Relaxed structures: Hf4PtPd

The amount of Ti in Hf4PtPd was varied, by putting it in place of one Hf atom (next to 9 Hf, 1 Pd and 4 Pt) in cells of 54, 24 and 12 atoms. In each cell the atoms and the lattice relaxed.

Hf4PtPd (P4/mmm), relaxed in optB88-vdW (Quantum ESPRESSO):
{"group": "P4/mmm", "cell": {"a": 3.293, "c": 10.661}, "sites": [["Hf", "2g", 0, 0, 0.3433], ["Hf", "2h", 0.5, 0.5, 0.1595], ["Pd", "1a", 0, 0, 0], ["Pt", "1d", 0.5, 0.5, 0.5]]}

Hf4PtPd (P4/mmm), relaxed in SCAN (VASP):
{"group": "P4/mmm", "cell": {"a": 3.258, "c": 10.542}, "sites": [["Hf", "2g", 0, 0, 0.3453], ["Hf", "2h", 0.5, 0.5, 0.1595], ["Pd", "1a", 0, 0, 0], ["Pt", "1d", 0.5, 0.5, 0.5]]}

Hf4PtPd (P4/mmm), relaxed in HSE06 (our DFT code):
{"group": "P4/mmm", "cell": {"a": 3.283, "c": 10.837}, "sites": [["Hf", "2g", 0, 0, 0.3441], ["Hf", "2h", 0.5, 0.5, 0.1594], ["Pd", "1a", 0, 0, 0], ["Pt", "1d", 0.5, 0.5, 0.5]]}

Ti substituting for Hf (next to 9 Hf, 1 Pd and 4 Pt) in Hf4PtPd (P4/mmm), 2.78% Ti, relaxed in r2SCAN (our DFT code):
{"group": "P4mm", "cell": {"a": 9.856, "c": 10.664}, "sites": [["Hf", "1a", 0, 0, 0.6556], ["Hf", "1b", 0.5, 0.5, 0.1593], ["Hf", "1b", 0.5, 0.5, 0.8403], ["Hf", "4d", 0.1651, 0.1651, 0.1612], ["Hf", "4d", 0.1668, 0.1668, 0.8416], ["Hf", "4d", 0.3326, 0.3326, 0.6551], ["Hf", "4d", 0.333, 0.333, 0.3443], ["Hf", "4e", 0, 0.3325, 0.3445], ["Hf", "4e", 0, 0.3329, 0.6557], ["Hf", "4f", 0.1665, 0.5, 0.1593], ["Hf", "4f", 0.1668, 0.5, 0.841], ["Pd", "1a", 0, 0, 0.9996], ["Pd", "4d", 0.3329, 0.3329, 0.0009], ["Pd", "4e", 0, 0.3332, 0.0012], ["Pt", "1b", 0.5, 0.5, 0.5002], ["Pt", "4d", 0.1619, 0.1619, 0.4967], ["Pt", "4f", 0.1666, 0.5, 0.4998], ["Ti", "1a", 0, 0, 0.3395]]}

Ti substituting for Hf (next to 9 Hf, 1 Pd and 4 Pt) in Hf4PtPd (P4/mmm), 2.78% Ti, relaxed in PBEsol (our DFT code):
{"group": "P4mm", "cell": {"a": 9.814, "c": 10.508}, "sites": [["Hf", "1a", 0, 0, 0.6565], ["Hf", "1b", 0.5, 0.5, 0.1594], ["Hf", "1b", 0.5, 0.5, 0.8402], ["Hf", "4d", 0.1651, 0.1651, 0.161], ["Hf", "4d", 0.1668, 0.1668, 0.8421], ["Hf", "4d", 0.3324, 0.3324, 0.6552], ["Hf", "4d", 0.3328, 0.3328, 0.3442], ["Hf", "4e", 0, 0.3326, 0.344], ["Hf", "4e", 0, 0.3327, 0.656], ["Hf", "4f", 0.1667, 0.5, 0.1591], ["Hf", "4f", 0.1668, 0.5, 0.8411], ["Pd", "1a", 0, 0, 0.9999], ["Pd", "4d", 0.3331, 0.3331, 0.0009], ["Pd", "4e", 0, 0.3335, 0.0012], ["Pt", "1b", 0.5, 0.5, 0.5002], ["Pt", "4d", 0.1615, 0.1615, 0.4965], ["Pt", "4f", 0.1662, 0.5, 0.4998], ["Ti", "1a", 0, 0, 0.3393]]}

Ti substituting for Hf (next to 9 Hf, 1 Pd and 4 Pt) in Hf4PtPd (P4/mmm), 6.25% Ti, relaxed in r2SCAN (our DFT code):
{"group": "I4mm", "cell": {"a": 6.552, "c": 21.315}, "sites": [["Hf", "2a", 0, 0, 0.3278], ["Hf", "2a", 0, 0, 0.6728], ["Hf", "2a", 0, 0, 0.8266], ["Hf", "4b", 0, 0.5, 0.1725], ["Hf", "4b", 0, 0.5, 0.3275], ["Hf", "8c", 0.2486, 0.2486, 0.081], ["Hf", "8c", 0.2497, 0.2497, 0.9205], ["Pd", "2a", 0, 0, 0.0003], ["Pd", "2a", 0, 0, 0.5013], ["Pd", "4b", 0, 0.5, 0.0014], ["Pt", "8c", 0.2434, 0.2434, 0.2483], ["Ti", "2a", 0, 0, 0.1694]]}

Ti substituting for Hf (next to 9 Hf, 1 Pd and 4 Pt) in Hf4PtPd (P4/mmm), 6.25% Ti, relaxed in PBEsol (our DFT code):
{"group": "I4mm", "cell": {"a": 6.525, "c": 21.005}, "sites": [["Hf", "2a", 0, 0, 0.3284], ["Hf", "2a", 0, 0, 0.6731], ["Hf", "2a", 0, 0, 0.8263], ["Hf", "4b", 0, 0.5, 0.1723], ["Hf", "4b", 0, 0.5, 0.3276], ["Hf", "8c", 0.2487, 0.2487, 0.0808], ["Hf", "8c", 0.2494, 0.2494, 0.9207], ["Pd", "2a", 0, 0, 0.0005], ["Pd", "2a", 0, 0, 0.5013], ["Pd", "4b", 0, 0.5, 0.0013], ["Pt", "8c", 0.2418, 0.2418, 0.2482], ["Ti", "2a", 0, 0, 0.1692]]}

Ti substituting for Hf (next to 9 Hf, 1 Pd and 4 Pt) in Hf4PtPd (P4/mmm), 12.5% Ti, relaxed in r2SCAN (our DFT code):
12
Lattice="-3.2638 3.2638 0 3.2638 3.2638 0 0 -3.2638 -10.6254" pbc="T T T"
Pd 0 0 -10.566
Pd 0 3.264 -10.597
Hf -1.632 1.632 -8.88
Hf 1.632 1.632 -8.88
Ti 0 3.264 -7.012
Hf 0 0 -6.949
Pt -1.632 1.632 -5.376
Pt 1.632 1.632 -5.376
Hf 0 0 -3.669
Hf 0 3.264 -3.701
Hf -1.632 1.632 -1.687
Hf 1.632 1.632 -1.687

Ti substituting for Hf (next to 9 Hf, 1 Pd and 4 Pt) in Hf4PtPd (P4/mmm), 12.5% Ti, relaxed in PBEsol (our DFT code):
12
Lattice="-3.2534 3.2534 0 3.2534 3.2534 0 0 -3.2534 -10.4489" pbc="T T T"
Pd 0 0 -10.396
Pd 0 3.253 -10.418
Hf -1.627 1.627 -8.735
Hf 1.627 1.627 -8.735
Ti 0 3.253 -6.893
Hf 0 0 -6.84
Pt -1.627 1.627 -5.289
Pt 1.627 1.627 -5.289
Hf 0 0 -3.607
Hf 0 3.253 -3.635
Hf -1.627 1.627 -1.654
Hf 1.627 1.627 -1.654

Ti substituting for Hf (next to 9 Hf, 1 Pd and 4 Pt) in Hf4PtPd (P4/mmm), 12.5% Ti, relaxed in optB88-vdW (Quantum ESPRESSO):
12
Lattice="-3.273 3.273 0 3.273 3.273 0 0 -3.273 -10.5733" pbc="T T T"
Pd 0 0 -10.523
Pd 0 3.273 -10.544
Hf -1.636 1.636 -8.834
Hf 1.636 1.636 -8.834
Ti 0 3.273 -6.985
Hf 0 0 -6.919
Pt -1.636 1.636 -5.346
Pt 1.636 1.636 -5.346
Hf 0 3.273 -3.675
Hf 0 0 -3.645
Hf -1.636 1.636 -1.682
Hf 1.636 1.636 -1.682

Ti substituting for Hf (next to 9 Hf, 1 Pd and 4 Pt) in Hf4PtPd (P4/mmm), 12.5% Ti, relaxed in SCAN (VASP):
12
Lattice="-3.2398 3.2398 0 3.2398 3.2398 0 0 -3.2398 -10.455" pbc="T T T"
Pd 0 0 -10.387
Pd 0 3.24 -10.442
Hf -1.62 1.62 -8.74
Hf 1.62 1.62 -8.74
Ti 0 3.24 -6.876
Hf 0 0 -6.834
Pt -1.62 1.62 -5.285
Pt 1.62 1.62 -5.285
Hf 0 0 -3.621
Hf 0 3.24 -3.649
Hf -1.62 1.62 -1.663
Hf 1.62 1.62 -1.663

Ti substituting for Hf (next to 9 Hf, 1 Pd and 4 Pt) in Hf4PtPd (P4/mmm), 12.5% Ti, relaxed in HSE06 (our DFT code):
12
Lattice="-3.2515 3.2515 0 3.2515 3.2515 0 0 -3.2515 -10.7994" pbc="T T T"
Pd 0 3.252 -10.779
Pd 0 0 -10.722
Hf -1.626 1.626 -9.015
Hf 1.626 1.626 -9.015
Hf 0 0 -7.06
Ti 0 3.252 -7.129
Pt -1.626 1.626 -5.467
Pt 1.626 1.626 -5.467
Hf 0 3.252 -3.767
Hf 0 0 -3.732
Hf -1.626 1.626 -1.722
Hf 1.626 1.626 -1.722
